Relaxed structures: Li2RhPtGa4

Biaxial strain was applied to Li2RhPtGa4 in the (0001) plane. Positive strain is tensile. Indices refer to the conventional cell of the ordered crystal (R-3m). On the cubic axes of the simpler crystal in which Rh and Pt aren't told apart, (0001) is of the type {111}. The atoms and the rest of the lattice relaxed, so that the only stress is the imposed one.

Li2RhPtGa4 (R-3m), -1% biaxial strain in the (0001) plane, relaxed in PBE (GPAW):
{"group": "R-3m", "cell": {"a": 4.297, "c": 21.489}, "sites": [["Ga", "6c", 0, 0, 0.1226], ["Ga", "6c", 0, 0, 0.373], ["Li", "6c", 0, 0, 0.2493], ["Pt", "3b", 0, 0, 0.5], ["Rh", "3a", 0, 0, 0]]}

Li2RhPtGa4 (R-3m), +1% biaxial strain in the (0001) plane, relaxed in PBE (GPAW):
{"group": "R-3m", "cell": {"a": 4.384, "c": 21.2}, "sites": [["Ga", "6c", 0, 0, 0.1229], ["Ga", "6c", 0, 0, 0.3728], ["Li", "6c", 0, 0, 0.2492], ["Pt", "3b", 0, 0, 0.5], ["Rh", "3a", 0, 0, 0]]}

Li2RhPtGa4 (R-3m), +2% biaxial strain in the (0001) plane, relaxed in PBE (GPAW):
{"group": "R-3m", "cell": {"a": 4.428, "c": 21.08}, "sites": [["Ga", "6c", 0, 0, 0.1231], ["Ga", "6c", 0, 0, 0.3728], ["Li", "6c", 0, 0, 0.2491], ["Pt", "3b", 0, 0, 0.5], ["Rh", "3a", 0, 0, 0]]}

Li2RhPtGa4 (R-3m), +2% biaxial strain in the (0001) plane, other dimensions held, relaxed in PBE (GPAW):
{"group": "R-3m", "cell": {"a": 4.428, "c": 21.336}, "sites": [["Ga", "6c", 0, 0, 0.1229], ["Ga", "6c", 0, 0, 0.3728], ["Li", "6c", 0, 0, 0.2491], ["Pt", "3b", 0, 0, 0.5], ["Rh", "3a", 0, 0, 0]]}
